Sr4Sc2TaNbO12 (I4/mmm)

This crystal was modelled from Sr2AlTaO6 (P4/mmm) by replacing Al by Sc, then replacing 50% of the Ta by Nb in an ordered pattern.

How was it computed?
The geometry is from PBEsol (GPAW, 800 eV cutoff) under symmetry constraints. Single-point runs followed with the hybrid HSE06 (VASP). Values from the machine-learned potential MACE-MPA-0 follow a separate relaxation.

Computing times, on virtual CPUs of a shared server
Method | k-points | One run
PBEsol (GPAW) | 4×4×4 | 5.8 min on 8 CPUs
HSE06 (VASP) | 2×2×2 | not given
MACE-MPA-0 | n/a | under 1 s on 1 CPU
One run is the wall time to compute the 20-atom cell from scratch, at fixed geometry with those k-points, plus any analysis of its bands, orbitals and charges, which differs between methods.

A machine-learned potential finds that this structure, once disturbed, distorts and gains at least 13 meV per atom.

Where are the atoms?
Tetragonal, I4/mmm (No. 139), with a = 5.695 Å, c = 16.229 Å
O 8h (0.250, 0.250, 0), 8f (1/4, 1/4, 1/4), 4e (0, 0, 0.3803), 4e (0, 0, 0.1188)
Sc 4e (0, 0, 0.2501)
Sr 8g (0, 1/2, 0.1397)
Nb 2a (0, 0, 0)
Ta 2b (0, 0, 1/2)

Sc has 6 O at 2.01 to 2.13 Å; Ta has 6 O at 1.94 to 2.01 Å; Nb has 6 O at 1.93 to 2.01 Å.

What does the calculation predict?
Band gap (eV): PBEsol gives 1.02, HSE06 gives 2.26
Formation energy (eV/atom): PBEsol gives −3.182, MACE-MPA-0 gives −3.239
Volume per atom (Å³): PBEsol gives 13.16, MACE-MPA-0 gives 13.77

In PBEsol the gap is direct in this ordered cell; the valence edge is mainly O p; the conduction edge is mainly Nb d and Ta d.

What is known of its stability?
At 0 K, MACE-MPA-0 finds it unstable, with imaginary vibration at the zone centre (down to 129i cm⁻¹).